Crystal record: SrRuZnH6 (R3m)

This crystal was modelled from BaRuCdH6 (Cm) by replacing Ba by Sr, then replacing Cd by Zn.

How was it computed?
Structure relaxed by HSE06 in our DFT code. Also run on that structure: RPA@r2SCAN (VASP). Relaxed separately: r2SCAN (our DFT code) and r2SCAN+D3(BJ)+SOC (our DFT code).

Computing times, on virtual CPUs of a shared AMD EPYC server
Method | k-points | One run
HSE06 (our DFT code) | 6×6×6 | 53 s on 2 CPUs
r2SCAN (our DFT code) | 6×6×6 | 23 s on 1 CPU
r2SCAN+D3(BJ)+SOC (our DFT code) | 6×6×6 | 52 s on 1 CPU
OFR2 (VASP) | 6×6×6 | not given
PBE0 (our DFT code) | 3×3×3 | 26 s on 1 CPU
RPA@r2SCAN (VASP) | n/a | not given
PBEsol+DMFT (w2dynamics) | 10×10×10 | not given
One run is the wall time to compute the 9-atom cell from scratch, at fixed geometry with those k-points, plus any analysis of its bands, orbitals and charges, which differs between methods. Semilocal runs correct the energies, forces and stresses of PBE0 (our DFT code) for a coarse k-mesh, and a single run's time leaves them out. The RPA's time for a cell covers about twenty starts of its program, on the primitive cell and several k-meshes, which count as one run. DMFT's k-points and times are for primitive cells, which can have fewer atoms, and one run covers its bands and all the iterations of its loop.

The RPA's numerical error is about 5 meV per atom in a crystal with a clear gap and 15 in one without, or at times three times that, so it doesn't resolve smaller differences.

What does the calculation predict?
Property | HSE06 | r2SCAN | r2SCAN+D3(BJ)+SOC | RPA@r2SCAN
Band gap (eV) | 3.55 | 2.55 | 2.51 | n/a
Formation energy (eV/atom) | −0.374 | −0.335 | −0.343 | −0.262
Volume per atom (Å³) | 10.81 | 10.81 | 10.57 | n/a
Harmonic-mean electron mass (m_e) | n/a | 0.845 | n/a | n/a
Harmonic-mean hole mass (m_e) | n/a | 6.71 | 6.21 | n/a
Highest TO phonon at Γ (cm⁻¹) | 1944 | 1940 | n/a | n/a

In HSE06 the gap is nearly direct. Dynamical mean-field theory (PBEsol+DMFT in w2dynamics; U = 4.7 eV and J = 0.62 eV on Ru d) describes the paramagnet at 600 K. Such results depend on U and J, and a gap is typically 0.6 eV off. The paramagnet is an insulator, whose states are 80% Ru d just below the gap and 26% just above. It has a gap of about 2.5 eV and no large unscreened d moment.

What is known of its stability?
At 0 K, HSE06 finds no imaginary vibration at the zone centre, though the hybrid PBE0 in our DFT code finds it unstable against strain.

Where are the atoms?
The crystal is trigonal (R3m). Its primitive cell in extended XYZ format, in Å:
9
Lattice="4.006 -2.384 -1.0011 4.006 2.384 -1.0011 -1.4731 0 5.46" pbc="T T T"
H -0.176 0 1.947
H 2.916 0 3.288
H 1 1.141 3.767
H 1 -1.141 3.767
H 1.8 1.176 1.453
H 1.8 -1.176 1.453
Ru 1.375 0 2.551
Zn 4.006 0 1.725
Sr -0.868 0 4.931

Zn has 3 H at 1.91 Å.